Relaxed structures: TaW2Mo5

In TaW2Mo5, every Ta atom was replaced by Al, V or Zr. Each began in the structure of TaW2Mo5, and the atoms and the lattice relaxed within its symmetry.

TaW2Mo5 (I4/mmm), relaxed in mBEEF (VASP):
{"group": "I4/mmm", "cell": {"a": 4.446, "c": 12.621}, "sites": [["Mo", "2b", 0, 0, 0.5], ["Mo", "8g", 0, 0.5, 0.1261], ["Ta", "2a", 0, 0, 0], ["W", "4e", 0, 0, 0.2491]]}

AlW2Mo5 (I4/mmm), relaxed in PBEsol (our DFT code):
{"group": "I4/mmm", "cell": {"a": 4.428, "c": 12.487}, "sites": [["Al", "2a", 0, 0, 0], ["Mo", "2b", 0, 0, 0.5], ["Mo", "8g", 0, 0.5, 0.1276], ["W", "4e", 0, 0, 0.2474]]}

AlW2Mo5 (I4/mmm), relaxed in mBEEF (VASP):
{"group": "I4/mmm", "cell": {"a": 4.422, "c": 12.479}, "sites": [["Al", "2a", 0, 0, 0], ["Mo", "2b", 0, 0, 0.5], ["Mo", "8g", 0, 0.5, 0.1281], ["W", "4e", 0, 0, 0.2471]]}

AlW2Mo5 (I4/mmm), relaxed in HSE06 (our DFT code):
{"group": "I4/mmm", "cell": {"a": 4.431, "c": 12.548}, "sites": [["Al", "2a", 0, 0, 0], ["Mo", "2b", 0, 0, 0.5], ["Mo", "8g", 0, 0.5, 0.1278], ["W", "4e", 0, 0, 0.2467]]}

VW2Mo5 (I4/mmm), relaxed in PBEsol (our DFT code):
{"group": "I4/mmm", "cell": {"a": 4.403, "c": 12.481}, "sites": [["Mo", "2b", 0, 0, 0.5], ["Mo", "8g", 0, 0.5, 0.1233], ["V", "2a", 0, 0, 0], ["W", "4e", 0, 0, 0.249]]}

VW2Mo5 (I4/mmm), relaxed in mBEEF (VASP):
{"group": "I4/mmm", "cell": {"a": 4.402, "c": 12.478}, "sites": [["Mo", "2b", 0, 0, 0.5], ["Mo", "8g", 0, 0.5, 0.1238], ["V", "2a", 0, 0, 0], ["W", "4e", 0, 0, 0.249]]}

VW2Mo5 (I4/mmm), relaxed in HSE06 (our DFT code):
{"group": "I4/mmm", "cell": {"a": 4.416, "c": 12.485}, "sites": [["Mo", "2b", 0, 0, 0.5], ["Mo", "8g", 0, 0.5, 0.1232], ["V", "2a", 0, 0, 0], ["W", "4e", 0, 0, 0.249]]}

ZrW2Mo5 (I4/mmm), relaxed in PBEsol (our DFT code):
{"group": "I4/mmm", "cell": {"a": 4.476, "c": 12.727}, "sites": [["Mo", "2b", 0, 0, 0.5], ["Mo", "8g", 0, 0.5, 0.1277], ["W", "4e", 0, 0, 0.2493], ["Zr", "2a", 0, 0, 0]]}

ZrW2Mo5 (I4/mmm), relaxed in mBEEF (VASP):
{"group": "I4/mmm", "cell": {"a": 4.476, "c": 12.73}, "sites": [["Mo", "2b", 0, 0, 0.5], ["Mo", "8g", 0, 0.5, 0.1284], ["W", "4e", 0, 0, 0.2491], ["Zr", "2a", 0, 0, 0]]}

ZrW2Mo5 (I4/mmm), relaxed in HSE06 (our DFT code):
{"group": "I4/mmm", "cell": {"a": 4.492, "c": 12.748}, "sites": [["Mo", "2b", 0, 0, 0.5], ["Mo", "8g", 0, 0.5, 0.128], ["W", "4e", 0, 0, 0.2487], ["Zr", "2a", 0, 0, 0]]}

ZrW2Mo5 (I4/mmm), held on the lattice of TaW2Mo5, relaxed in r2SCAN (our DFT code):
{"group": "I4/mmm", "cell": {"a": 4.481, "c": 12.709}, "sites": [["Mo", "2b", 0, 0, 0.5], ["Mo", "8g", 0, 0.5, 0.1278], ["W", "4e", 0, 0, 0.2492], ["Zr", "2a", 0, 0, 0]]}

ZrW2Mo5 (I4/mmm), held on the lattice of TaW2Mo5, relaxed in PBEsol (our DFT code):
{"group": "I4/mmm", "cell": {"a": 4.454, "c": 12.636}, "sites": [["Mo", "2b", 0, 0, 0.5], ["Mo", "8g", 0, 0.5, 0.1275], ["W", "4e", 0, 0, 0.2494], ["Zr", "2a", 0, 0, 0]]}

ZrW2Mo5 (I4/mmm), held on the lattice of TaW2Mo5, relaxed in mBEEF (VASP):
{"group": "I4/mmm", "cell": {"a": 4.446, "c": 12.624}, "sites": [["Mo", "2b", 0, 0, 0.5], ["Mo", "8g", 0, 0.5, 0.1281], ["W", "4e", 0, 0, 0.2492], ["Zr", "2a", 0, 0, 0]]}

ZrW2Mo5 (I4/mmm), held on the lattice of TaW2Mo5, relaxed in HSE06 (our DFT code):
{"group": "I4/mmm", "cell": {"a": 4.469, "c": 12.646}, "sites": [["Mo", "2b", 0, 0, 0.5], ["Mo", "8g", 0, 0.5, 0.1278], ["W", "4e", 0, 0, 0.2488], ["Zr", "2a", 0, 0, 0]]}
